Relaxed structures: Ti4SiC2S

In Ti4SiC2S, one C atom in 8 was replaced by B or P. All runs used one cell of 32 atoms, in which the atoms and the lattice relaxed.

Ti4SiC2S (P-6m2), relaxed in r2SCAN+D3(BJ):
{"group": "P-6m2", "cell": {"a": 3.109, "c": 11.926}, "sites": [["C", "2h", "1/3", "2/3", 0.2616], ["S", "1f", "2/3", "1/3", 0.5], ["Si", "1a", 0, 0, 0], ["Ti", "2g", 0, 0, 0.358], ["Ti", "2i", "2/3", "1/3", 0.1661]]}

Ti4SiC2S (P-6m2), relaxed in HSE06:
{"group": "P-6m2", "cell": {"a": 3.104, "c": 11.937}, "sites": [["C", "2i", "2/3", "1/3", 0.2618], ["S", "1d", "1/3", "2/3", 0.5], ["Si", "1a", 0, 0, 0], ["Ti", "2g", 0, 0, 0.3579], ["Ti", "2h", "1/3", "2/3", 0.1671]]}

Ti4SiC2S (P-6m2), relaxed in HISS:
{"group": "P-6m2", "cell": {"a": 3.093, "c": 11.893}, "sites": [["C", "2i", "2/3", "1/3", 0.2618], ["S", "1d", "1/3", "2/3", 0.5], ["Si", "1a", 0, 0, 0], ["Ti", "2g", 0, 0, 0.3576], ["Ti", "2h", "1/3", "2/3", 0.1671]]}

B substituting for C in Ti4SiC2S (P-6m2), 1 in 8, relaxed in r2SCAN:
{"group": "P3m1", "cell": {"a": 6.278, "c": 11.992}, "sites": [["B", "1a", 0, 0, 0.2612], ["C", "1a", 0, 0, 0.7383], ["C", "3d", 0.5001, 0.0002, 0.7379], ["C", "3d", 0.5002, 0.0005, 0.2622], ["S", "1b", "1/3", "2/3", 0.5013], ["S", "3d", 0.3338, 0.1669, 0.5005], ["Si", "1c", "2/3", "1/3", 0.999], ["Si", "3d", 0.1684, 0.3368, 0.9998], ["Ti", "1b", "1/3", "2/3", 0.1677], ["Ti", "1b", "1/3", "2/3", 0.832], ["Ti", "1c", "2/3", "1/3", 0.3574], ["Ti", "1c", "2/3", "1/3", 0.6425], ["Ti", "3d", 0.1664, 0.3329, 0.6424], ["Ti", "3d", 0.1684, 0.3368, 0.3596], ["Ti", "3d", 0.3333, 0.1667, 0.8331], ["Ti", "3d", 0.3393, 0.1696, 0.1647]]}

B substituting for C in Ti4SiC2S (P-6m2), 1 in 8, relaxed in PBEsol:
{"group": "P3m1", "cell": {"a": 6.212, "c": 11.928}, "sites": [["B", "1a", 0, 0, 0.2617], ["C", "1a", 0, 0, 0.7382], ["C", "3d", 0.5, 0, 0.7379], ["C", "3d", 0.5002, 0.0004, 0.2621], ["S", "1b", "1/3", "2/3", 0.5014], ["S", "3d", 0.3338, 0.1669, 0.5004], ["Si", "1c", "2/3", "1/3", 0.9989], ["Si", "3d", 0.1678, 0.3355, 0.9998], ["Ti", "1b", "1/3", "2/3", 0.168], ["Ti", "1b", "1/3", "2/3", 0.8318], ["Ti", "1c", "2/3", "1/3", 0.3583], ["Ti", "1c", "2/3", "1/3", 0.6416], ["Ti", "3d", 0.1664, 0.3329, 0.6415], ["Ti", "3d", 0.1688, 0.3376, 0.3606], ["Ti", "3d", 0.3333, 0.1667, 0.8327], ["Ti", "3d", 0.3396, 0.1698, 0.165]]}

B substituting for C in Ti4SiC2S (P-6m2), 1 in 8, relaxed in r2SCAN+D3(BJ):
{"group": "P3m1", "cell": {"a": 6.242, "c": 11.931}, "sites": [["B", "1a", 0, 0, 0.2611], ["C", "1a", 0, 0, 0.7385], ["C", "3d", 0.5001, 0.0001, 0.7381], ["C", "3d", 0.5002, 0.0004, 0.262], ["S", "1b", "1/3", "2/3", 0.5013], ["S", "3d", 0.3338, 0.1669, 0.5004], ["Si", "1c", "2/3", "1/3", 0.999], ["Si", "3d", 0.1682, 0.3364, 0.9998], ["Ti", "1b", "1/3", "2/3", 0.1672], ["Ti", "1b", "1/3", "2/3", 0.8325], ["Ti", "1c", "2/3", "1/3", 0.3576], ["Ti", "1c", "2/3", "1/3", 0.6423], ["Ti", "3d", 0.1664, 0.3329, 0.6422], ["Ti", "3d", 0.1684, 0.3368, 0.3598], ["Ti", "3d", 0.3333, 0.1667, 0.8336], ["Ti", "3d", 0.3392, 0.1696, 0.1642]]}

B substituting for C in Ti4SiC2S (P-6m2), 1 in 8, relaxed in HSE06:
{"group": "P3m1", "cell": {"a": 6.231, "c": 11.944}, "sites": [["B", "1a", 0, 0, 0.2616], ["C", "1a", 0, 0, 0.7381], ["C", "3d", 0.5, 0, 0.7379], ["C", "3d", 0.5002, 0.0004, 0.2622], ["S", "1b", "1/3", "2/3", 0.5012], ["S", "3d", 0.3339, 0.167, 0.5004], ["Si", "1c", "2/3", "1/3", 0.9991], ["Si", "3d", 0.1679, 0.3357, 0.9998], ["Ti", "1b", "1/3", "2/3", 0.168], ["Ti", "1b", "1/3", "2/3", 0.8317], ["Ti", "1c", "2/3", "1/3", 0.3575], ["Ti", "1c", "2/3", "1/3", 0.6423], ["Ti", "3d", 0.1665, 0.3329, 0.6423], ["Ti", "3d", 0.1685, 0.337, 0.3597], ["Ti", "3d", 0.3334, 0.1667, 0.8326], ["Ti", "3d", 0.3392, 0.1696, 0.1652]]}

B substituting for C in Ti4SiC2S (P-6m2), 1 in 8, relaxed in HISS:
{"group": "P3m1", "cell": {"a": 6.209, "c": 11.901}, "sites": [["B", "1a", 0, 0, 0.2614], ["C", "1a", 0, 0, 0.7382], ["C", "3d", 0.5, 0, 0.7378], ["C", "3d", 0.5002, 0.0005, 0.2623], ["S", "1b", "1/3", "2/3", 0.5011], ["S", "3d", 0.334, 0.167, 0.5005], ["Si", "1c", "2/3", "1/3", 0.9992], ["Si", "3d", 0.1679, 0.3358, 0.9998], ["Ti", "1b", "1/3", "2/3", 0.1679], ["Ti", "1b", "1/3", "2/3", 0.8317], ["Ti", "1c", "2/3", "1/3", 0.3572], ["Ti", "1c", "2/3", "1/3", 0.6426], ["Ti", "3d", 0.1665, 0.3329, 0.6426], ["Ti", "3d", 0.1684, 0.3367, 0.3594], ["Ti", "3d", 0.3334, 0.1667, 0.8326], ["Ti", "3d", 0.3391, 0.1696, 0.1652]]}

P substituting for C in Ti4SiC2S (P-6m2), 1 in 8, relaxed in r2SCAN:
{"group": "P3m1", "cell": {"a": 6.339, "c": 12.024}, "sites": [["C", "1a", 0, 0, 0.7395], ["C", "3d", 0.5004, 0.0008, 0.7382], ["C", "3d", 0.501, 0.002, 0.2615], ["P", "1a", 0, 0, 0.2598], ["S", "1b", "1/3", "2/3", 0.5065], ["S", "3d", 0.335, 0.1675, 0.5018], ["Si", "1c", "2/3", "1/3", 0.994], ["Si", "3d", 0.1736, 0.3472, 0.9983], ["Ti", "1b", "1/3", "2/3", 0.1678], ["Ti", "1b", "1/3", "2/3", 0.8306], ["Ti", "1c", "2/3", "1/3", 0.3581], ["Ti", "1c", "2/3", "1/3", 0.6432], ["Ti", "3d", 0.1656, 0.3313, 0.6439], ["Ti", "3d", 0.1787, 0.3573, 0.3632], ["Ti", "3d", 0.3329, 0.1665, 0.8333], ["Ti", "3d", 0.3565, 0.1782, 0.1599]]}

P substituting for C in Ti4SiC2S (P-6m2), 1 in 8, relaxed in PBEsol:
{"group": "P3m1", "cell": {"a": 6.268, "c": 11.969}, "sites": [["C", "1a", 0, 0, 0.7392], ["C", "3d", 0.5003, 0.0005, 0.7383], ["C", "3d", 0.5007, 0.0014, 0.2616], ["P", "1a", 0, 0, 0.2598], ["S", "1b", "1/3", "2/3", 0.5065], ["S", "3d", 0.335, 0.1675, 0.5018], ["Si", "1c", "2/3", "1/3", 0.9936], ["Si", "3d", 0.1721, 0.3443, 0.9983], ["Ti", "1b", "1/3", "2/3", 0.168], ["Ti", "1b", "1/3", "2/3", 0.8306], ["Ti", "1c", "2/3", "1/3", 0.3591], ["Ti", "1c", "2/3", "1/3", 0.6425], ["Ti", "3d", 0.1656, 0.3312, 0.643], ["Ti", "3d", 0.1778, 0.3557, 0.3643], ["Ti", "3d", 0.3328, 0.1664, 0.8327], ["Ti", "3d", 0.3564, 0.1782, 0.1602]]}

P substituting for C in Ti4SiC2S (P-6m2), 1 in 8, relaxed in r2SCAN+D3(BJ):
{"group": "P3m1", "cell": {"a": 6.3, "c": 11.968}, "sites": [["C", "1a", 0, 0, 0.7397], ["C", "3d", 0.5004, 0.0008, 0.7385], ["C", "3d", 0.501, 0.0019, 0.2614], ["P", "1a", 0, 0, 0.2595], ["S", "1b", "1/3", "2/3", 0.5066], ["S", "3d", 0.335, 0.1675, 0.5018], ["Si", "1c", "2/3", "1/3", 0.9939], ["Si", "3d", 0.1733, 0.3465, 0.9983], ["Ti", "1b", "1/3", "2/3", 0.1674], ["Ti", "1b", "1/3", "2/3", 0.8311], ["Ti", "1c", "2/3", "1/3", 0.3582], ["Ti", "1c", "2/3", "1/3", 0.6431], ["Ti", "3d", 0.1656, 0.3313, 0.6437], ["Ti", "3d", 0.1783, 0.3566, 0.3634], ["Ti", "3d", 0.3329, 0.1664, 0.8338], ["Ti", "3d", 0.356, 0.178, 0.1594]]}

P substituting for C in Ti4SiC2S (P-6m2), 1 in 8, relaxed in HSE06:
{"group": "P3m1", "cell": {"a": 6.288, "c": 11.986}, "sites": [["C", "1a", 0, 0, 0.7393], ["C", "3d", 0.5003, 0.0005, 0.7383], ["C", "3d", 0.5009, 0.0019, 0.2613], ["P", "1a", 0, 0, 0.2606], ["S", "1b", "1/3", "2/3", 0.5066], ["S", "3d", 0.3351, 0.1675, 0.5018], ["Si", "1c", "2/3", "1/3", 0.9941], ["Si", "3d", 0.1717, 0.3434, 0.9984], ["Ti", "1b", "1/3", "2/3", 0.1675], ["Ti", "1b", "1/3", "2/3", 0.8309], ["Ti", "1c", "2/3", "1/3", 0.3581], ["Ti", "1c", "2/3", "1/3", 0.643], ["Ti", "3d", 0.1658, 0.3315, 0.6438], ["Ti", "3d", 0.1791, 0.3581, 0.3632], ["Ti", "3d", 0.3331, 0.1665, 0.8327], ["Ti", "3d", 0.3562, 0.1781, 0.1606]]}

P substituting for C in Ti4SiC2S (P-6m2), 1 in 8, relaxed in HISS:
{"group": "P3m1", "cell": {"a": 6.267, "c": 11.936}, "sites": [["C", "1a", 0, 0, 0.7392], ["C", "3d", 0.5003, 0.0006, 0.7383], ["C", "3d", 0.5011, 0.0022, 0.2612], ["P", "1a", 0, 0, 0.2609], ["S", "1b", "1/3", "2/3", 0.5068], ["S", "3d", 0.3351, 0.1675, 0.5017], ["Si", "1c", "2/3", "1/3", 0.9942], ["Si", "3d", 0.1717, 0.3434, 0.9985], ["Ti", "1b", "1/3", "2/3", 0.1673], ["Ti", "1b", "1/3", "2/3", 0.8311], ["Ti", "1c", "2/3", "1/3", 0.3577], ["Ti", "1c", "2/3", "1/3", 0.6432], ["Ti", "3d", 0.1658, 0.3317, 0.644], ["Ti", "3d", 0.1795, 0.3591, 0.3627], ["Ti", "3d", 0.333, 0.1665, 0.8327], ["Ti", "3d", 0.3559, 0.1779, 0.1607]]}
